InAl2NAs2 (Cm)

This crystal was modelled from InAl2PAs2 (Cm; itself made from AlAs by substitution) by replacing P by N.

r2SCAN: meta-GGA DFT (our DFT code), gave the structure
PBEsol: plane-wave DFT (our DFT code), relaxed for itself
PET-OMat-S: machine-learned potential, relaxed for itself

Computing times, on virtual CPUs of a shared AMD EPYC server
Method | k-points | One run
r2SCAN (our DFT code) | 9×9×7 | 82 s on 1 CPU
PBEsol (our DFT code) | 9×9×7 | 46 s on 1 CPU
revTPSS (VASP) | 9×9×7 | not given
MN15-L (VASP) | 9×9×7 | not given
HSE06 (VASP) | 8×8×6 | not given
PET-OMat-S | n/a | under 1 s on 1 CPU
One run is the wall time to compute the 6-atom cell from scratch, at fixed geometry with those k-points, plus any analysis of its bands, orbitals and charges, which differs between methods. HSE06 (VASP) takes its exact exchange from every second k-point along each axis.

The hardness isn't simulated, but is estimated as 0.151 times the shear modulus, by Teter's empirical rule. In tests on known covalent crystals, that was typically within 20% of the measured hardness, and at times 50% off. It leaves out the hardening of real samples by alloying, dopants and other defects. The density of states is a broadened average over interpolated bands, and can be 20% or more from the value at the Fermi level itself.

The crystal is monoclinic (Cm). Its primitive cell in POSCAR format:
InAl2NAs2
1.0
6.3412 -1.8722 0.1265
6.3412 1.8722 0.1265
-2.2077 0 4.8424
Al N As In
2 1 2 1
Direct
0.3064 0.3064 0.3482
0.6723 0.6723 0.6069
0.1793 0.1793 0.4482
0.8184 0.8184 0.0759
0.5017 0.5017 0.7116
0.0219 0.0219 0.0592

At 0 K, PBEsol finds no imaginary vibration at the zone centre.

Property | r2SCAN | PBEsol | PET-OMat-S
Formation energy (eV/atom) | −0.526 | −0.381 | −0.398
Volume per atom (Å³) | 19.34 | 19.20 | 19.84
Bulk modulus (GPa) | n/a | 86 | 79
Vickers hardness estimate (GPa) | n/a | 6.1 | 5.9
Density of states at E_F (states/eV per atom) | 0.04 | 0.09 | n/a
Shear modulus (GPa) | n/a | 40 | 39
Debye temperature from elasticity (K) | n/a | 360 | 356
Highest phonon at Γ (cm⁻¹) | n/a | 629 | 619

It has no band gap in r2SCAN, and the states at the Fermi level are mainly As p. It has none in HSE06 either.